Orthorhombic Ta2WMoP4 from first principles

The starting structure is that of MoP (P-6m2), with 1/2 of the Mo replaced by Ta and 1/4 of the Mo replaced by W in one ordered arrangement.

Method
Our DFT code relaxed the cell in r2SCAN, with our DFT code's soft PAW datasets, plane waves to 500 eV, Gaussian smearing of 0.1 eV. A copy was also relaxed with PBEsol (our DFT code).

Computing times, on virtual CPUs of a shared AMD EPYC server
Method | k-points | One run
r2SCAN (our DFT code) | 12×7×7 | 98 s on 1 CPU
PBEsol (our DFT code) | 12×7×7 | 70 s on 1 CPU
MS1 (VASP) | 12×7×7 | not given
LAK (VASP) | 12×7×7 | not given
HSE06 (our DFT code) | 10×6×6 | 73 s on 6 CPUs
PBEsol+DMFT (w2dynamics) | 10×6×6 | not given
One run is the wall time to compute the 8-atom cell from scratch, at fixed geometry with those k-points, plus any analysis of its bands, orbitals and charges, which differs between methods. DMFT's k-points and times are for primitive cells, which can have fewer atoms, and one run covers its bands and all the iterations of its loop.

The formation energy's elemental references include orthorhombic P. The resistivity is only the part that phonons cause in a perfect, ordered crystal, by the Boltzmann equation with harmonic phonons and no thermal expansion. In tests, half of 74 compounds measured 1.1 to 2 times r2SCAN's value, or 1.2 to 2.1 times PBEsol's, in part from their defects. A quarter measured more, carbides often several times as much, and a few about a third less than was computed. Spin-orbit coupling is left out, and can matter with Ta or W: in tests with Ta, W, Re, Ir and Pt, leaving it out put the resistivity 4 to 36% low. The mean over directions is the inverse of the mean conductivity, and is near a polycrystal's value.

Structure
The crystal is orthorhombic (Amm2). Its primitive cell in extended XYZ format, in Å:
8
Lattice="3.2752 0 0 0 3.2436 5.6817 0 -3.2436 5.6817" pbc="T T T"
P 1.638 1.621 6.658
P 0 -1.626 3.753
P 1.638 -1.621 6.658
P 0 1.626 3.753
Mo 1.638 0 2.855
Ta 0 0 11.353
Ta 0 0 5.672
W 1.638 0 8.538

Properties
Property | r2SCAN | PBEsol
Formation energy (eV/atom) | −0.794 | −0.832
Volume per atom (Å³) | 15.09 | 14.81
Resistivity from phonons at 300 K (mean over directions), in μΩ cm | 17.0 | 14.9
Bulk modulus (GPa) | n/a | 231

It has no band gap in r2SCAN, and the states at the Fermi level are mainly Ta d, Mo d and W d. It has none in HSE06 either. Dynamical mean-field theory (PBEsol+DMFT in w2dynamics; U = 3.7 eV and J = 0.53 eV on Mo d; a static U of 2 eV on P p) describes the paramagnet at 600 K. Such results depend on U and J, and some true Mott insulators stay metals. The paramagnet is a Fermi liquid. It has a mass enhancement of 1.0 and no large unscreened d moment.

Stability
At 0 K, r2SCAN finds no imaginary vibration in a supercell of 128 atoms.